Mg2RuCd (Imm2)

Mg2RuCd was built from Mg2RuIn (Imm2) by replacing In by Cd.

r2SCAN: meta-GGA DFT (our DFT code), gave the structure
PBEsol: plane-wave DFT (our DFT code), relaxed for itself

Computing times, on virtual CPUs of a shared AMD EPYC server
Method | k-points | One run
r2SCAN (our DFT code) | 11×11×11 | 70 s on 1 CPU
PBEsol (our DFT code) | 11×11×11 | 54 s on 1 CPU
SCAN (GPAW) | 11×11×11 | not given
r2SCAN-L (VASP) | 11×11×11 | not given
HSE06 (our DFT code) | 9×9×9 | 98 s on 6 CPUs
One run is the wall time to compute the 4-atom cell from scratch, at fixed geometry with those k-points, plus any analysis of its bands, orbitals and charges, which differs between methods.

The plasma energy is the unscreened one, from the bands' slopes on the Fermi surface, which was sampled on a fine grid of its own, and not on the k-mesh. It is not the plasmon's energy, which is shifted by transitions between bands. Among metals that have been measured, Drude fits to optical data mostly come within 10% of such values for simple and noble metals. They are up to about 40% lower for transition metals and their compounds, and lower still for strongly correlated ones. The mean over directions is a root mean square. The resistivity is only the part that phonons cause in a perfect, ordered crystal, by the Boltzmann equation with harmonic phonons and no thermal expansion. In tests, half of 74 compounds measured 1.1 to 2 times r2SCAN's value, or 1.2 to 2.1 times PBEsol's, in part from their defects. A quarter measured more, carbides often several times as much, and a few about a third less than was computed. The mean over directions is the inverse of the mean conductivity, and is near a polycrystal's value.

The crystal is orthorhombic (Imm2). Its primitive cell in extended XYZ format, in Å:
4
Lattice="-3.6 0 0 0 4.2596 0 1.8 -2.1298 -4.4807" pbc="T T T"
Mg -1.8 2.13 -4.472
Mg -1.8 0 -2.348
Ru 0 0 -4.459
Cd 0 2.13 -2.173

Property | Method and value
Formation energy (eV/atom) | r2SCAN gives 0.013, PBEsol gives 0.043
Volume per atom (Å³) | r2SCAN gives 17.18, PBEsol gives 16.93
Resistivity from phonons at 300 K (mean over directions), in μΩ cm | r2SCAN gives 19.2, PBEsol gives 17.8
Drude plasma energy (mean over directions), in eV | r2SCAN gives 4.32, PBEsol gives 4.25

It has no band gap in r2SCAN. It has none in HSE06 either. Local-orbital rev-vdW-DF2 in the program CP2K has no result, as it failed a test of convergence. The machine-learned potential SevenNet-0 has no result, as it relaxes the parent to another structure.

At 0 K, r2SCAN finds no imaginary vibration in a supercell of 256 atoms.